Relaxed structures: InAlP2

One point defect at a time was put into InAlP2: P-on-In antisite; Ar interstitial. The perfect cell has 32 atoms. Its lattice was held, and the atoms relaxed.

A neutral P-on-In antisite in InAlP2 (P-4m2), 32-atom cell, relaxed in r2SCAN (VASP):
{"group": "I-42m", "cell": {"a": 11.352, "c": 11.376}, "sites": [["Al", "16j", 0.0013, 0.2487, 0.2498], ["In", "2b", 0, 0, 0.5], ["In", "4c", 0, 0.5, 0], ["In", "8i", 0.2467, 0.2467, 0.0007], ["P", "2a", 0, 0, 0], ["P", "8i", 0.1191, 0.1191, 0.8659], ["P", "8i", 0.1268, 0.1268, 0.3655], ["P", "16j", 0.1249, 0.3745, 0.6373]]}

A neutral P-on-In antisite in InAlP2 (P-4m2), 32-atom cell, relaxed in PBEsol (GPAW):
{"group": "I-42m", "cell": {"a": 11.336, "c": 11.323}, "sites": [["Al", "16j", 0.0013, 0.2486, 0.2497], ["In", "2b", 0, 0, 0.5], ["In", "4c", 0, 0.5, 0], ["In", "8i", 0.2463, 0.2463, 0.0007], ["P", "2a", 0, 0, 0], ["P", "8i", 0.1183, 0.1183, 0.8672], ["P", "8i", 0.1269, 0.1269, 0.3663], ["P", "16j", 0.1248, 0.3744, 0.6367]]}

A neutral Ar interstitial in InAlP2 (P-4m2), 32-atom cell, relaxed in r2SCAN (VASP):
{"group": "I-42m", "cell": {"a": 11.352, "c": 11.376}, "sites": [["Al", "4d", 0, 0.5, 0.25], ["Al", "4e", 0, 0, 0.2464], ["Al", "8i", 0.2444, 0.2444, 0.2553], ["Ar", "2b", 0, 0, 0.5], ["In", "8f", 0, 0.2493, 0], ["In", "8g", 0, 0.2585, 0.5], ["P", "8i", 0.1238, 0.1238, 0.1357], ["P", "8i", 0.135, 0.135, 0.6442], ["P", "16j", 0.1228, 0.3748, 0.8636]]}

A neutral Ar interstitial in InAlP2 (P-4m2), 32-atom cell, relaxed in PBEsol (GPAW):
{"group": "I-42m", "cell": {"a": 11.336, "c": 11.323}, "sites": [["Al", "4d", 0, 0.5, 0.25], ["Al", "4e", 0, 0, 0.2523], ["Al", "8i", 0.2442, 0.2442, 0.7553], ["Ar", "2a", 0, 0, 0], ["In", "8f", 0, 0.2586, 0], ["In", "8g", 0, 0.249, 0.5], ["P", "8i", 0.1235, 0.1235, 0.6351], ["P", "8i", 0.1349, 0.1349, 0.1428], ["P", "16j", 0.1225, 0.3745, 0.3642]]}
